Tetragonal Sc6Zn2AlIn3 from first principles

This crystal was modelled from Sc3ZnAl2 (P4/mmm) by replacing 75% of the Al by In in an ordered pattern.

r2SCAN: meta-GGA DFT, gave the structure
PBEsol: plane-wave DFT, relaxed for itself
PET-MAD-S 1.6: machine-learned potential, relaxed for itself

Computing times, on virtual CPUs of a shared AMD EPYC server
Method | k-points | One run
r2SCAN | 7×7×7 | 89 s on 1 CPU
PBEsol | 7×7×7 | 68 s on 1 CPU
PET-MAD-S 1.6 | n/a | under 1 s on 1 CPU
One run is the wall time to compute the 12-atom cell from scratch, at fixed geometry with those k-points, plus any analysis of its bands, orbitals and charges, which differs between methods.

The density of states is a broadened average over interpolated bands, and can be 20% or more from the value at the Fermi level itself.

Formation energy (eV/atom): r2SCAN gives −0.495, PBEsol gives −0.457, PET-MAD-S 1.6 gives −0.490
Volume per atom (Å³): r2SCAN gives 20.50, PBEsol gives 19.92, PET-MAD-S 1.6 gives 20.60
Bulk modulus (GPa): PBEsol gives 78, PET-MAD-S 1.6 gives 68
Density of states within 0.4 eV of E_F (states/eV per atom): r2SCAN gives 0.59, PBEsol gives 0.66
Shear modulus (GPa): PBEsol gives 42, PET-MAD-S 1.6 gives 31

It has no band gap in r2SCAN, and the states at the Fermi level are mainly Sc d.

At 0 K, r2SCAN finds no imaginary vibration at the zone centre. Its r2SCAN energy of mixing from Sc3ZnAl2 and Sc3ZnIn2 in the P4/mmm structure is +8 meV/atom.

The crystal is tetragonal (I4mm). Its primitive cell in POSCAR format:
Sc6Zn2AlIn3
1.0
0 4.7802 0
0 0 -4.7802
-10.7651 -2.3901 2.3901
In Al Sc Zn
3 1 6 2
Direct
0.0875 0.5875 0.175
0.5878 0.0878 0.1756
0.4104 0.9104 0.8208
0.9107 0.4107 0.8215
0.9966 0.9966 0.9931
0.4966 0.4966 0.9931
0.1768 0.1768 0.3537
0.6768 0.6768 0.3537
0.3261 0.3261 0.6523
0.8261 0.8261 0.6523
0.2518 0.7518 0.5036
0.7527 0.2527 0.5054